Computed properties of Rb8Pt2As3P (Cm)

This crystal was modelled from Rb4PtAs2 (R-3m) by replacing 25% of the As by P in an ordered pattern.

VASP relaxed the cell in r2SCAN, with PBE PAW potentials (P, As, Rb_sv, Pt), a 450 eV cutoff, Gaussian smearing of 0.1 eV. A copy was also relaxed with PBEsol (VASP) and the machine-learned potential MACE-MPA-0.

Computing times, on virtual CPUs of a shared Intel Xeon server
Method | k-points | One run
r2SCAN (VASP) | 5×5×3 | 3.8 min on 8 CPUs
PBEsol (VASP) | 5×5×3 | 2.8 min on 4 CPUs
mTASK (VASP) | 5×5×3 | 5.6 min on 4 CPUs
MACE-MPA-0 | n/a | under 1 s on 1 CPU
One run is the wall time to compute the 14-atom cell from scratch, at fixed geometry with those k-points, plus any analysis of its bands, orbitals and charges, which differs between methods.

The formation energy's elemental references include orthorhombic P. The density of states is a broadened average over interpolated bands, and can be 20% or more from the value at the Fermi level itself. The k-mesh alone can make changes of about 3% in the density of states, so its trend here is hardly resolved.

The crystal is monoclinic, Cm (No. 8), with a = 18.943 Å, b = 5.861 Å, c = 10.149 Å, β = 100.3°. Its sites are P 2a (0.8766, 0, 0.9595); As 2a (0.3748, 0, 0.4575), 2a (0.1221, 0, 0.0394), 2a (0.6260, 0, 0.5434); Rb 2a (0.6890, 0, 0.8975), 2a (0.1864, 0, 0.3945), 2a (0.3147, 0, 0.1005), 2a (0.8154, 0, 0.6094), 2a (0.9448, 0, 0.3143), 2a (0.4465, 0, 0.8159), 2a (0.0538, 0, 0.6836), 2a (0.5537, 0, 0.1856); Pt 2a (0.9957, 0, 0.9987), 2a (0.5004, 0, 0.5001).

Method | Formation energy (eV/atom) | Volume per atom (Å³) | Bulk modulus (GPa) | Density of states within 0.4 eV of E_F (states/eV per atom)
r2SCAN | −0.491 | 39.59 | n/a | 0.70
PBEsol | −0.329 | 38.30 | n/a | 0.68
MACE-MPA-0 | −0.382 | 40.84 | 14 | n/a

It has no band gap in r2SCAN, and the states at the Fermi level are mainly Pt d and As p. The hybrid HSE06 in the program VASP has no result, as it failed a test of convergence.

At 0 K, MACE-MPA-0 finds no imaginary vibration in a supercell of 28 atoms.